Relaxed structures: RbMgF3

The amount of Sr in RbMgF3 was varied, by putting it in place of one Rb atom in cells of 40 and 20 atoms. In each cell the atoms and the lattice relaxed.

Sr substituting for Rb in RbMgF3 (Pm-3m), 12.5% Sr, spin-polarized, relaxed in r2SCAN:
{"group": "Pm-3m", "cell": {"a": 8.169}, "sites": [["F", "12i", 0, 0.2386, 0.2386], ["F", "12j", 0.248, 0.248, 0.5], ["Mg", "8g", 0.2503, 0.2503, 0.2503], ["Rb", "1b", 0.5, 0.5, 0.5], ["Rb", "3c", 0, 0.5, 0.5], ["Rb", "3d", 0, 0, 0.5], ["Sr", "1a", 0, 0, 0]]}

Sr substituting for Rb in RbMgF3 (Pm-3m), 12.5% Sr, spin-polarized, relaxed in PBEsol:
{"group": "Pm-3m", "cell": {"a": 8.171}, "sites": [["F", "12i", 0, 0.2381, 0.2381], ["F", "12j", 0.2478, 0.2478, 0.5], ["Mg", "8g", 0.2502, 0.2502, 0.2502], ["Rb", "1b", 0.5, 0.5, 0.5], ["Rb", "3c", 0, 0.5, 0.5], ["Rb", "3d", 0, 0, 0.5], ["Sr", "1a", 0, 0, 0]]}

Sr substituting for Rb in RbMgF3 (Pm-3m), 25% Sr, spin-polarized, relaxed in r2SCAN:
{"group": "Im-3m", "cell": {"a": 8.216}, "sites": [["F", "24h", 0, 0.2401, 0.2401], ["Mg", "8c", 0.25, 0.25, 0.25], ["Rb", "6b", 0, 0, 0.5], ["Sr", "2a", 0, 0, 0]]}

Sr substituting for Rb in RbMgF3 (Pm-3m), 25% Sr, spin-polarized, relaxed in PBEsol:
{"group": "Im-3m", "cell": {"a": 8.216}, "sites": [["F", "24h", 0, 0.2399, 0.2399], ["Mg", "8c", 0.25, 0.25, 0.25], ["Rb", "6b", 0, 0, 0.5], ["Sr", "2a", 0, 0, 0]]}
